Relaxed structures: Zr5Ti2N7

The amount of W in Zr5Ti2N7 was varied, by putting it in place of one Ti atom in cells of 42 and 28 atoms. In each cell the atoms and the lattice relaxed.

Zr5Ti2N7 (R-3m), relaxed in PBEsol:
{"group": "R-3m", "cell": {"a": 3.158, "c": 53.919}, "sites": [["N", "3b", 0, 0, 0.5], ["N", "6c", 0, 0, 0.0741], ["N", "6c", 0, 0, 0.216], ["N", "6c", 0, 0, 0.3582], ["Ti", "6c", 0, 0, 0.4291], ["Zr", "3a", 0, 0, 0], ["Zr", "6c", 0, 0, 0.1418], ["Zr", "6c", 0, 0, 0.2838]]}

W substituting for Ti in Zr5Ti2N7 (R-3m), 16.7% W, relaxed in r2SCAN:
42
Lattice="-4.7752 -2.7571 0.0004 -4.7751 2.7569 0.0008 1.5941 -0.9204 -18.0921" pbc="T T T"
Zr -4.776 -0.911 -18.084
Zr -1.575 -0.929 -18.083
Zr 1.584 -0.922 -18.085
N -6.365 -1.839 -16.73
N -3.182 -1.84 -16.73
N -4.772 0.917 -16.734
Zr -6.348 0.008 -15.391
Zr -3.199 0.009 -15.4
Zr 0.002 -0.021 -15.392
N -4.771 -0.961 -14.067
N -7.92 -0.902 -14.067
N -1.628 -0.898 -14.07
Ti -3.179 -1.836 -12.892
W -4.775 0.919 -12.903
Ti -1.591 0.914 -12.892
N -4.775 -2.718 -11.726
N -6.4 -0.02 -11.725
N -3.147 -0.021 -11.722
Zr -4.775 -0.9 -10.403
Zr -1.571 -0.931 -10.398
Zr -3.2 1.828 -10.403
N -3.182 -1.839 -9.058
N -4.774 0.918 -9.051
N -1.59 0.918 -9.058
Zr -6.357 0.002 -7.702
Zr -3.195 0.007 -7.706
Zr 0.003 -0.01 -7.703
N -7.954 -0.918 -6.374
N -4.774 -0.924 -6.374
N -1.595 -0.917 -6.377
Ti -6.367 -1.834 -5.2
Ti -3.187 -1.84 -5.2
Ti -4.767 0.914 -5.183
N -6.366 -0.001 -4.017
N -3.184 0.001 -4.018
N 0.001 -0.001 -4.018
Zr -7.956 -0.918 -2.684
Zr -4.775 -0.921 -2.685
Zr -1.595 -0.917 -2.698
N -6.367 -1.836 -1.347
N -3.185 -1.839 -1.347
N -4.774 0.918 -1.345

W substituting for Ti in Zr5Ti2N7 (R-3m), 16.7% W, relaxed in PBEsol:
42
Lattice="-4.7381 -2.7356 0.0003 -4.7381 2.7356 0.0007 1.5813 -0.913 -17.9798" pbc="T T T"
Zr -4.738 -0.907 -17.974
Zr -1.569 -0.918 -17.973
Zr 1.575 -0.914 -17.975
N -3.157 -1.825 -16.632
N -4.736 0.911 -16.632
N -1.578 0.911 -16.632
Zr -6.307 0.003 -15.302
Zr -3.166 0.004 -15.308
Zr 0.003 -0.011 -15.303
N -7.87 -0.899 -13.974
N -4.735 -0.941 -13.974
N -1.604 -0.898 -13.976
Ti -3.159 -1.822 -12.815
W -4.734 0.91 -12.816
Ti -1.581 0.911 -12.815
N -4.739 -2.707 -11.658
N -6.343 -0.014 -11.658
N -3.131 -0.016 -11.654
Zr -4.738 -0.903 -10.333
Zr -1.568 -0.918 -10.33
Zr -3.166 1.819 -10.333
N -3.158 -1.825 -8.997
N -4.738 0.911 -8.996
N -1.578 0.911 -8.997
Zr -6.311 0.002 -7.653
Zr -3.166 0.004 -7.656
Zr 0.002 -0.007 -7.654
N -7.893 -0.911 -6.327
N -4.737 -0.916 -6.328
N -1.581 -0.911 -6.33
Ti -3.159 -1.824 -5.166
Ti -4.734 0.909 -5.156
Ti -1.579 0.912 -5.166
N -6.316 0 -3.999
N -3.159 0 -4
N 0 -0.001 -3.999
Zr -7.895 -0.912 -2.67
Zr -4.738 -0.913 -2.67
Zr -1.582 -0.91 -2.677
N -6.317 -1.822 -1.339
N -3.16 -1.825 -1.339
N -4.737 0.911 -1.338

W substituting for Ti in Zr5Ti2N7 (R-3m), 25% W, relaxed in r2SCAN:
28
Lattice="-3.188 0 0 1.594 -2.7609 0 1.594 -0.9203 36.1459" pbc="T T T"
Zr 0 0 0
N -1.594 -0.92 1.367
Zr 0 -1.841 2.674
N 1.594 -2.761 4.008
W -1.594 -0.92 5.198
N 0 -1.841 6.377
Zr 1.594 -2.761 7.694
N -1.594 -0.92 9.016
Zr 0 -1.841 10.39
N 1.594 -2.761 11.708
Ti -1.594 -0.92 12.877
N 0 -1.841 14.062
Zr 1.594 -2.761 15.386
N -1.594 -0.92 16.725
Zr 0 -1.841 18.073
N 1.594 -2.761 19.422
Zr -1.594 -0.92 20.76
N 0 -1.841 22.082
Ti 1.594 -2.761 23.265
N -1.594 -0.92 24.44
Zr 0 -1.841 25.756
N 1.594 -2.761 27.109
Zr -1.594 -0.92 28.462
N 0 -1.841 29.777
Ti 1.594 -2.761 30.954
N -1.594 -0.92 32.137
Zr 0 -1.841 33.458
N 1.594 -2.761 34.793

W substituting for Ti in Zr5Ti2N7 (R-3m), 25% W, relaxed in PBEsol:
28
Lattice="-3.1632 0 0 1.5816 -2.7394 0 1.5816 -0.9131 35.9227" pbc="T T T"
N -1.582 -0.913 1.346
Zr 0 -1.826 2.647
N 1.582 -2.739 3.985
W -1.582 -0.913 5.163
N 0 -1.826 6.334
Zr 1.582 -2.739 7.661
N -1.582 -0.913 8.972
Zr 0 -1.826 10.33
N 1.582 -2.739 11.647
Ti -1.582 -0.913 12.807
N 0 -1.826 13.974
Zr 1.582 -2.739 15.296
N -1.582 -0.913 16.626
Zr 0 -1.826 17.965
N 1.582 -2.739 19.304
Zr -1.582 -0.913 20.633
N 0 -1.826 21.954
Ti 1.582 -2.739 23.121
N -1.582 -0.913 24.283
Zr 0 -1.826 25.598
N 1.582 -2.739 26.939
Zr -1.582 -0.913 28.281
N 0 -1.826 29.595
Ti 1.582 -2.739 30.759
N -1.582 -0.913 31.926
Zr 0 -1.826 33.245
N 1.582 -2.739 34.573
Zr 1.582 -0.913 35.915
